Relaxed structures: CePd2Al3

The amount of Si in CePd2Al3 was varied, by putting it in place of one Al atom in cells of 36, 18 and 12 atoms. In each cell the atoms and the lattice relaxed.

CePd2Al3 (P6/mmm), spin-polarized, relaxed in PBEsol (VASP):
{"group": "P6/mmm", "cell": {"a": 5.381, "c": 4.202}, "sites": [["Al", "3g", 0, 0.5, 0.5], ["Ce", "1a", 0, 0, 0], ["Pd", "2c", "1/3", "2/3", 0]]}

CePd2Al3 (P6/mmm), spin-polarized, relaxed in rMS-RPBEl (VASP):
{"group": "P6/mmm", "cell": {"a": 5.443, "c": 4.217}, "sites": [["Al", "3g", 0, 0.5, 0.5], ["Ce", "1a", 0, 0, 0], ["Pd", "2c", "1/3", "2/3", 0]]}

Si substituting for Al in CePd2Al3 (P6/mmm), 5.56% Si, spin-polarized, relaxed in PBEsol (VASP):
{"group": "C2/m", "cell": {"a": 16.124, "b": 9.303, "c": 9.962, "beta": 122.64}, "sites": [["Al", "2b", 0, 0.5, 0], ["Al", "4e", 0.25, 0.25, 0], ["Al", "4f", 0.25, 0.25, 0.5], ["Al", "4i", 0.1673, 0.5, 0.4999], ["Al", "4i", 0.1674, 0, 0.0025], ["Al", "8j", 0.0829, 0.249, 0.5], ["Al", "8j", 0.0836, 0.25, 0], ["Ce", "4i", 0.0832, 0.5, 0.7495], ["Ce", "4i", 0.0836, 0, 0.2533], ["Ce", "4i", 0.2482, 0, 0.7473], ["Pd", "8j", 0.083, 0.1638, 0.7492], ["Pd", "8j", 0.083, 0.333, 0.2502], ["Pd", "8j", 0.2495, 0.3327, 0.7494], ["Si", "2c", 0, 0, 0.5]]}

Si substituting for Al in CePd2Al3 (P6/mmm), 11.1% Si, spin-polarized, relaxed in PBEsol (VASP):
{"group": "C2/m", "cell": {"a": 9.944, "b": 9.281, "c": 6.809, "beta": 95.31}, "sites": [["Al", "4e", 0.25, 0.25, 0], ["Al", "4i", 0.1655, 0.5, 0.8358], ["Al", "8j", 0.0831, 0.2491, 0.6662], ["Ce", "2a", 0, 0, 0], ["Ce", "4i", 0.1692, 0.5, 0.3332], ["Pd", "4g", 0, 0.3319, 0], ["Pd", "8j", 0.1666, 0.164, 0.3348], ["Si", "2c", 0, 0, 0.5]]}

Si substituting for Al in CePd2Al3 (P6/mmm), 16.7% Si, spin-polarized, relaxed in PBEsol (VASP):
{"group": "Cmmm", "cell": {"a": 5.362, "b": 9.268, "c": 8.35}, "sites": [["Al", "2c", 0, 0.5, 0.5], ["Al", "4e", 0.25, 0.25, 0], ["Al", "4f", 0.25, 0.25, 0.5], ["Ce", "4k", 0, 0, 0.2452], ["Pd", "8n", 0, 0.3353, 0.2479], ["Si", "2b", 0, 0.5, 0]]}

Si substituting for Al in CePd2Al3 (P6/mmm), 16.7% Si, spin-polarized, relaxed in rMS-RPBEl (VASP) (doubtful):
{"group": "Cmmm", "cell": {"a": 5.426, "b": 9.384, "c": 8.382}, "sites": [["Al", "2b", 0, 0.5, 0], ["Al", "4e", 0.25, 0.25, 0], ["Al", "4f", 0.25, 0.25, 0.5], ["Ce", "4k", 0, 0, 0.2575], ["Pd", "8n", 0, 0.3352, 0.2513], ["Si", "2c", 0, 0.5, 0.5]]}
